Relaxed structures: Cs2CdGeO4

In Cs2CdGeO4, a fraction x of the O atoms was replaced by S. Every composition used one cell of 8 atoms with 4 of these sites, and the atoms and the lattice relaxed.

Cs2CdGeO4 (I-4), relaxed in HSE06 (VASP):
{"group": "I-4", "cell": {"a": 6.179, "c": 8.308}, "sites": [["Cd", "2b", 0, 0, 0.5], ["Cs", "2a", 0, 0, 0], ["Cs", "2d", 0, 0.5, 0.75], ["Ge", "2c", 0, 0.5, 0.25], ["O", "8g", 0.1061, 0.7133, 0.367]]}

Cs2CdGeSO3 (P1), relaxed in PBEsol (GPAW):
8
Lattice="-3.1436 3.0089 4.3406 2.9865 -3.3141 4.4562 3.2672 3.4362 -4.5744" pbc="T T T"
O 3.857 1.723 -1.607
Cd 3.233 3.123 -0.048
Cs 5.826 0.2 0.138
O 1.627 2.431 1.206
Ge 0.192 3.252 1.903
Cs 2.846 -0.074 2.319
S -0.778 1.821 3.345
O 1.968 0.323 5.117

Cs2CdGeSO3 (P1), relaxed in r2SCAN (VASP):
8
Lattice="-3.159 3.0003 4.4486 2.9849 -3.3101 4.559 3.2882 3.4367 -4.6917" pbc="T T T"
O 3.753 1.774 -1.74
Cd 3.235 3.111 -0.067
Cs 5.826 0.206 0.127
O 1.669 2.492 1.306
Ge 0.192 3.25 1.939
Cs 2.867 -0.101 2.396
S -0.728 1.873 3.451
O 2.003 0.185 5.215

Cs2CdGeS2O2 (C2), unstable to distortion according to a learned potential, relaxed in PBEsol (GPAW):
{"group": "C2", "cell": {"a": 9.623, "b": 8.502, "c": 6.534, "beta": 131.22}, "sites": [["Cd", "2a", 0, 0.4667, 0], ["Cs", "2a", 0, 0.9571, 0], ["Cs", "2b", 0, 0.7339, 0.5], ["Ge", "2b", 0, 0.2811, 0.5], ["O", "4c", 0.0965, 0.398, 0.3931], ["S", "4c", 0.2244, 0.1327, 0.8512]]}

Cs2CdGeS2O2 (C2), unstable to distortion according to a learned potential, relaxed in r2SCAN (VASP):
{"group": "C2", "cell": {"a": 9.659, "b": 8.663, "c": 6.563, "beta": 130.86}, "sites": [["Cd", "2a", 0, 0.465, 0], ["Cs", "2a", 0, 0.9627, 0], ["Cs", "2b", 0, 0.7302, 0.5], ["Ge", "2b", 0, 0.2806, 0.5], ["O", "4c", 0.0905, 0.3947, 0.3883], ["S", "4c", 0.2245, 0.136, 0.8424]]}

Cs2CdGeS3O (P1), relaxed in PBEsol (GPAW):
8
Lattice="-3.6082 3.7092 4.555 3.6323 -3.2361 4.2149 3.5953 3.2231 -4.1965" pbc="T T T"
S 4.504 1.495 -0.998
Cd 3.48 3.57 0.06
S 1.508 2.524 1.282
Cs 3.791 0.206 2.273
Ge -0.11 3.486 2.487
O -0.853 2.229 3.499
Cs -3.341 3.528 4.335
S 1.879 1.22 5.526

Cs2CdGeS3O (P1), relaxed in r2SCAN (VASP):
8
Lattice="-3.6365 3.7525 4.7522 3.6414 -3.2368 4.3517 3.5836 3.1828 -4.3464" pbc="T T T"
S 4.442 1.414 -1.019
S 1.474 2.574 1.379
Cs 3.849 0.257 2.388
Ge -0.155 3.486 2.58
O -0.887 2.202 3.528
Cd -0.111 0.364 4.4
Cs -3.329 3.585 4.553
S 1.847 1.224 5.77

Cs2CdGeS4 (I-4), relaxed in PBEsol (GPAW):
{"group": "I-4", "cell": {"a": 7.458, "c": 8.554}, "sites": [["Cd", "2b", 0, 0, 0.5], ["Cs", "2a", 0, 0, 0], ["Cs", "2d", 0, 0.5, 0.75], ["Ge", "2c", 0, 0.5, 0.25], ["S", "8g", 0.136, 0.7217, 0.3812]]}
